Computed properties of In2CuSn (Fm-3m)

This crystal was derived from Ag2CuSn (Fm-3m; itself made from Ni2CuSn by substitution) by replacing Ag by In.

The geometry is from PBEsol (VASP, 500 eV cutoff) under symmetry constraints. Values from the machine-learned potential MACE-MPA-0 follow a separate relaxation.

Computing times, on virtual CPUs of a shared server
Method | k-points | One run
PBEsol (VASP) | 10×10×10 | 58 s on 1 CPU
MS2 (VASP) | 10×10×10 | 9.9 min on 1 CPU
MACE-MPA-0 | n/a | under 1 s on 1 CPU
One run is the wall time to compute the 4-atom cell from scratch, at fixed geometry with those k-points, plus any analysis of its bands, orbitals and charges, which differs between methods.

A machine-learned potential finds that this structure, once disturbed, distorts and gains at least 151 meV per atom. The density of states is a broadened average over interpolated bands, and can be 20% or more from the value at the Fermi level itself. The Fermi velocity is from interpolated bands, which at times puts it 10 to 20% too low.

data_In2CuSn
_symmetry_space_group_name_H-M 'Fm-3m'
_symmetry_Int_Tables_number 225
_cell_length_a 7.078
_cell_length_b 7.078
_cell_length_c 7.078
_cell_angle_alpha 90
_cell_angle_beta 90
_cell_angle_gamma 90
loop_
_atom_site_label
_atom_site_fract_x
_atom_site_fract_y
_atom_site_fract_z
Cu1 0 0 0
In1 0.25 0.25 0.25
Sn1 0 0 0.5

Formation energy (eV/atom): PBEsol gives 0.243, MACE-MPA-0 gives 0.223
Volume per atom (Å³): PBEsol gives 22.16, MACE-MPA-0 gives 23.58
Density of states at E_F (states/eV per atom): PBEsol gives 0.55
Highest phonon at Γ (cm⁻¹): MACE-MPA-0 gives 93
Mean Fermi velocity (10⁵ m/s): PBEsol gives 8.0

It has no band gap in PBEsol. With 13×13×13 k-points in place of 10×10×10, PBEsol gives a density of states at E_F of 0.48 states/eV per atom and a mean Fermi velocity of 9.5 × 10⁵ m/s.

At 0 K, PBEsol finds it unstable against strain. In PBEsol it is unstable against its elements.